Relaxed structures: Sb4As2Se3

In Sb4As2Se3, a fraction x of the Se atoms was replaced by S. Every composition used one cell of 9 atoms with 3 of these sites, and the atoms and the lattice relaxed.

Sb4As2SeS2 (C2/m), unstable to distortion according to a learned potential, relaxed in r2SCAN (VASP) (doubtful: it relaxed to a cell whose proportions differ from the given one's by over 8%):
{"group": "C2/m", "cell": {"a": 14.06, "b": 3.918, "c": 10.951, "beta": 123.31}, "sites": [["As", "4i", 0.0976, 0.5, 0.3893], ["S", "4i", 0.1887, 0, 0.8266], ["Sb", "4i", 0.1069, 0.5, 0.9024], ["Sb", "4i", 0.1901, 0, 0.3182], ["Se", "2a", 0, 0, 0]]}

Sb4As2S3 (C2/m), unstable to distortion according to a learned potential, relaxed in r2SCAN (VASP) (doubtful: it relaxed to a cell whose proportions differ from the given one's by over 8%):
{"group": "C2/m", "cell": {"a": 14.284, "b": 3.886, "c": 10.584, "beta": 123.77}, "sites": [["As", "4i", 0.0992, 0.5, 0.3894], ["S", "2a", 0, 0, 0], ["S", "4i", 0.1767, 0, 0.8159], ["Sb", "4i", 0.1048, 0.5, 0.9044], ["Sb", "4i", 0.1845, 0, 0.3067]]}
